Relaxed structures: BaNi2As2

Films of BaNi2As2 were cut with (100) or (101) faces. Each has the bulk's composition, and bare surfaces. Indices refer to the conventional cell of the ordered crystal (I4/mmm). The in-plane lattice was held at the bulk's, and all atoms relaxed.

The (100) surface of BaNi2As2 (I4/mmm), 12.2 Å film, relaxed in PBEsol (VASP):
30
Lattice="11.7106 0 0 0 4.0774 0 0 0 23.1934" pbc="T T F"
As 2.296 2.039 6.324
As 9.414 2.039 6.324
Ba 5.855 2.039 6.41
Ni 3.146 0 6.83
Ni 8.565 0 6.83
Ba 0 0 8.012
Ni 3.183 2.039 8.472
Ni 8.527 2.039 8.472
As 4.314 0 8.761
As 7.396 0 8.761
As 1.866 2.039 10.388
As 9.845 2.039 10.388
Ni 2.985 0 10.695
Ni 8.725 0 10.695
Ba 5.855 2.039 10.911
Ba 0 0 12.283
Ni 2.87 2.039 12.499
Ni 8.841 2.039 12.499
As 3.99 0 12.805
As 7.721 0 12.805
As 1.541 2.039 14.432
As 10.17 2.039 14.432
Ni 2.672 0 14.721
Ni 9.039 0 14.721
Ba 5.855 2.039 15.182
Ni 2.71 2.039 16.363
Ni 9.001 2.039 16.363
Ba 0 0 16.784
As 3.559 0 16.869
As 8.151 0 16.869

The (101) surface of BaNi2As2 (I4/mmm), 11.6 Å film, relaxed in PBEsol (VASP):
15
Lattice="4.0774 0 0 -2.0387 6.2001 0 0 0 23.3721" pbc="T T F"
As 2.039 1.286 6.4
Ni 0 1.944 7.132
Ba 2.039 4.945 7.61
Ni 2.039 1.545 8.702
As 0 2.496 9.314
As 0 5.935 10.227
Ni 0 0.7 10.847
Ba 2.039 3.519 11.686
Ni 2.039 0.137 12.525
As 0 1.102 13.145
As 0 4.541 14.058
Ni 2.039 5.492 14.67
Ba 2.039 2.093 15.762
Ni 0 5.093 16.241
As 2.039 5.752 16.972
